Relaxed structures: SrCa2Zn9

In SrCa2Zn9, one Zn atom in 27 (site 3 of 3) was replaced by Mg or Hg. All runs used one cell of 36 atoms, in which the atoms and the lattice relaxed.

SrCa2Zn9 (C2/m), relaxed in r2SCAN:
{"group": "C2/m", "cell": {"a": 9.57, "b": 5.514, "c": 9.149, "beta": 110.36}, "sites": [["Ca", "4i", 0.1439, 0, 0.4318], ["Sr", "2a", 0, 0, 0], ["Zn", "2d", 0, 0.5, 0.5], ["Zn", "4i", 0.085, 0.5, 0.2468], ["Zn", "4i", 0.1657, 0.5, 0.9954], ["Zn", "8j", 0.1687, 0.2458, 0.7526]]}

SrCa2Zn9 (C2/m), relaxed in PBEsol:
{"group": "C2/m", "cell": {"a": 9.487, "b": 5.465, "c": 9.086, "beta": 110.33}, "sites": [["Ca", "4i", 0.1438, 0, 0.4314], ["Sr", "2a", 0, 0, 0], ["Zn", "2d", 0, 0.5, 0.5], ["Zn", "4i", 0.0853, 0.5, 0.2475], ["Zn", "4i", 0.1659, 0.5, 0.9957], ["Zn", "8j", 0.1685, 0.2459, 0.752]]}

SrCa2Zn9 (C2/m), relaxed in HSE06:
{"group": "C2/m", "cell": {"a": 9.725, "b": 5.604, "c": 9.323, "beta": 110.3}, "sites": [["Ca", "4i", 0.1437, 0, 0.4313], ["Sr", "2a", 0, 0, 0], ["Zn", "2d", 0, 0.5, 0.5], ["Zn", "4i", 0.0856, 0.5, 0.2476], ["Zn", "4i", 0.1656, 0.5, 0.9953], ["Zn", "8j", 0.1686, 0.2453, 0.7521]]}

Mg substituting for Zn (site 3 of 3) in SrCa2Zn9 (C2/m), 1 in 27, relaxed in r2SCAN:
36
Lattice="-2.7762 1.6029 8.6145 -8.3184 -4.7699 -0.0038 0.0284 -9.5889 0.0038" pbc="T T T"
Sr -5.522 -9.567 0.025
Zn -5.539 -6.378 0.042
Sr -8.321 -4.776 0.021
Zn -5.457 -3.231 0.028
Zn -2.772 -1.587 0.042
Zn -0.056 -6.349 0.086
Zn -6.877 -11.984 2.106
Zn -2.75 -9.556 2.125
Zn -8.312 -9.514 2.136
Zn -6.945 -7.183 2.122
Zn -4.13 -7.207 2.119
Zn -1.415 -7.206 2.14
Zn -5.538 -4.775 2.148
Zn -4.16 -2.389 2.148
Zn -1.351 -2.393 2.119
Ca -5.544 -9.584 3.719
Ca -2.777 -4.778 3.674
Ca -8.317 -4.75 3.715
Zn -8.268 -11.181 4.242
Zn -5.532 -6.373 4.302
Zn -2.773 -1.595 4.302
Ca -2.787 -8.03 4.87
Ca -8.284 -7.914 4.866
Ca -5.538 -3.185 4.886
Mg -9.672 -10.37 6.52
Zn -6.846 -10.351 6.489
Zn -5.528 -7.998 6.486
Zn -9.682 -5.556 6.482
Zn -4.163 -5.567 6.478
Zn -6.935 -5.54 6.494
Zn -8.304 -3.238 6.486
Zn -2.787 -3.184 6.478
Zn -4.197 -0.797 6.494
Zn -5.527 -6.378 8.571
Sr -5.538 -3.184 8.603
Zn -2.767 -1.597 8.571

Mg substituting for Zn (site 3 of 3) in SrCa2Zn9 (C2/m), 1 in 27, relaxed in PBEsol:
36
Lattice="-2.7579 1.5922 8.5563 -8.2471 -4.7196 -0.002 0.0362 -9.502 0.002" pbc="T T T"
Sr -5.47 -9.476 0.027
Zn -5.493 -6.313 0.039
Sr -8.25 -4.726 0.025
Zn -5.405 -3.2 0.023
Zn -2.753 -1.568 0.039
Zn -0.055 -6.289 0.082
Zn -6.811 -11.869 2.091
Zn -2.721 -9.468 2.117
Zn -8.238 -9.423 2.132
Zn -6.882 -7.11 2.115
Zn -4.091 -7.137 2.109
Zn -1.396 -7.137 2.134
Zn -5.491 -4.724 2.139
Zn -4.128 -2.364 2.139
Zn -1.339 -2.369 2.109
Ca -2.754 -4.731 3.646
Ca -5.491 -9.491 3.69
Ca -8.247 -4.7 3.688
Zn -8.188 -11.075 4.221
Zn -5.483 -6.312 4.274
Zn -2.749 -1.577 4.274
Ca -2.757 -7.955 4.839
Ca -8.211 -7.835 4.837
Ca -5.491 -3.151 4.854
Zn -6.783 -10.258 6.435
Zn -5.477 -7.923 6.435
Zn -9.598 -5.496 6.433
Zn -6.878 -5.487 6.446
Zn -4.133 -5.505 6.428
Zn -8.229 -3.197 6.433
Zn -2.773 -3.149 6.428
Zn -4.161 -0.781 6.446
Mg -9.594 -10.263 6.472
Zn -5.477 -6.318 8.516
Sr -5.492 -3.15 8.546
Zn -2.741 -1.579 8.516

Mg substituting for Zn (site 3 of 3) in SrCa2Zn9 (C2/m), 1 in 27, relaxed in HSE06:
36
Lattice="-2.8216 1.6291 8.7776 -8.4531 -4.845 -0.004 0.0306 -9.7431 0.004" pbc="T T T"
Sr -5.611 -9.721 0.023
Zn -5.629 -6.479 0.043
Sr -8.455 -4.851 0.019
Zn -5.548 -3.28 0.02
Zn -2.818 -1.611 0.043
Zn -0.054 -6.452 0.084
Zn -6.985 -12.176 2.152
Zn -8.448 -9.666 2.183
Zn -2.793 -9.705 2.171
Zn -7.06 -7.299 2.167
Zn -4.194 -7.325 2.166
Zn -1.437 -7.32 2.187
Zn -5.627 -4.845 2.193
Zn -4.233 -2.43 2.193
Zn -1.369 -2.431 2.166
Ca -2.821 -4.855 3.746
Ca -5.632 -9.736 3.785
Ca -8.452 -4.825 3.781
Zn -8.399 -11.36 4.334
Zn -5.621 -6.474 4.384
Zn -2.819 -1.62 4.384
Ca -2.826 -8.155 4.97
Ca -8.419 -8.046 4.966
Ca -5.625 -3.236 4.983
Mg -9.832 -10.533 6.64
Zn -6.957 -10.519 6.604
Zn -5.614 -8.129 6.602
Zn -9.835 -5.645 6.598
Zn -7.049 -5.625 6.609
Zn -4.224 -5.649 6.597
Zn -8.437 -3.286 6.6
Zn -2.834 -3.243 6.597
Zn -4.268 -0.808 6.609
Zn -5.615 -6.48 8.732
Zn -2.811 -1.623 8.732
Sr -5.628 -3.234 8.766

Hg substituting for Zn (site 3 of 3) in SrCa2Zn9 (C2/m), 1 in 27, relaxed in r2SCAN:
36
Lattice="-2.7924 1.6122 8.5982 -8.3163 -4.7343 0.0006 0.0581 -9.5693 -0.0006" pbc="T T T"
Sr -8.252 -14.291 0.003
Sr -5.513 -9.547 0.003
Zn -5.541 -6.343 0.048
Sr -2.748 -4.771 0
Zn -2.783 -1.565 0.048
Zn -0.049 -6.329 0.081
Zn -6.844 -11.941 2.09
Zn -8.284 -9.473 2.14
Zn -2.724 -9.528 2.131
Zn -4.106 -7.168 2.117
Zn -1.385 -7.194 2.14
Zn -6.932 -7.147 2.132
Zn -5.531 -4.74 2.14
Zn -4.166 -2.375 2.14
Zn -1.35 -2.396 2.117
Ca -5.501 -9.531 3.704
Ca -2.768 -4.759 3.704
Ca -8.318 -4.74 3.704
Zn -8.224 -11.144 4.236
Zn -5.527 -6.351 4.289
Zn -2.769 -1.574 4.289
Ca -2.731 -7.966 4.88
Ca -8.288 -7.922 4.88
Ca -5.55 -3.153 4.873
Hg -9.716 -10.284 6.457
Zn -6.809 -10.326 6.466
Zn -5.517 -7.968 6.469
Zn -9.68 -5.508 6.469
Zn -6.959 -5.544 6.487
Zn -4.216 -5.517 6.47
Zn -8.284 -3.21 6.466
Zn -2.836 -3.126 6.47
Zn -4.183 -0.737 6.487
Zn -5.519 -6.365 8.572
Zn -11.069 -6.307 8.572
Zn -8.236 -1.602 8.595

Hg substituting for Zn (site 3 of 3) in SrCa2Zn9 (C2/m), 1 in 27, relaxed in PBEsol:
36
Lattice="-2.7694 1.5989 8.5432 -8.2437 -4.6912 0.0011 0.0591 -9.4849 -0.0011" pbc="T T T"
Sr -8.18 -14.165 0.004
Zn -2.701 -11.037 0.044
Sr -5.464 -9.461 0.004
Zn -5.493 -6.284 0.045
Sr -2.722 -4.729 0.001
Zn -0.046 -6.274 0.078
Zn -6.784 -11.834 2.081
Zn -8.212 -9.39 2.133
Zn -2.7 -9.443 2.123
Zn -6.872 -7.082 2.124
Zn -4.07 -7.104 2.107
Zn -1.371 -7.129 2.131
Zn -5.484 -4.696 2.133
Zn -4.131 -2.354 2.133
Zn -1.339 -2.374 2.107
Ca -5.453 -9.446 3.677
Ca -8.246 -4.696 3.678
Ca -2.743 -4.717 3.678
Zn -8.152 -11.045 4.215
Zn -5.48 -6.295 4.263
Zn -2.745 -1.558 4.263
Ca -5.502 -3.124 4.844
Ca -2.708 -7.896 4.85
Ca -8.216 -7.849 4.852
Hg -9.63 -10.191 6.416
Zn -6.752 -10.235 6.417
Zn -5.468 -7.897 6.421
Zn -9.595 -5.458 6.422
Zn -6.898 -5.495 6.44
Zn -4.175 -5.466 6.423
Zn -8.212 -3.177 6.418
Zn -2.81 -3.102 6.423
Zn -4.147 -0.73 6.44
Zn -5.471 -6.308 8.517
Zn -10.973 -6.25 8.518
Zn -8.167 -1.585 8.54

Hg substituting for Zn (site 3 of 3) in SrCa2Zn9 (C2/m), 1 in 27, relaxed in HSE06:
36
Lattice="-2.8342 1.6364 8.7626 -8.4471 -4.8162 0.0006 0.0526 -9.7235 -0.0006" pbc="T T T"
Sr -8.39 -14.53 0.001
Sr -5.603 -9.702 0.001
Zn -5.628 -6.447 0.049
Sr -2.793 -4.85 0
Zn -2.828 -1.595 0.049
Zn -0.039 -6.439 0.078
Zn -6.958 -12.138 2.143
Zn -2.774 -9.68 2.176
Zn -8.418 -9.632 2.184
Zn -7.047 -7.267 2.177
Zn -4.171 -7.287 2.165
Zn -1.411 -7.31 2.183
Zn -5.62 -4.813 2.184
Zn -4.238 -2.419 2.184
Zn -1.371 -2.438 2.165
Ca -5.592 -9.688 3.772
Ca -8.449 -4.822 3.773
Ca -2.811 -4.839 3.775
Zn -8.366 -11.325 4.331
Zn -5.616 -6.456 4.372
Zn -2.813 -1.601 4.372
Ca -8.422 -8.059 4.979
Ca -2.776 -8.093 4.979
Ca -5.636 -3.208 4.973
Hg -9.872 -10.456 6.577
Zn -6.927 -10.494 6.584
Zn -5.605 -8.103 6.587
Zn -9.829 -5.604 6.587
Zn -7.071 -5.637 6.601
Zn -4.267 -5.61 6.59
Zn -8.419 -3.264 6.585
Zn -2.872 -3.193 6.59
Zn -4.25 -0.751 6.601
Zn -5.608 -6.469 8.733
Zn -11.245 -6.418 8.734
Zn -8.379 -1.625 8.75
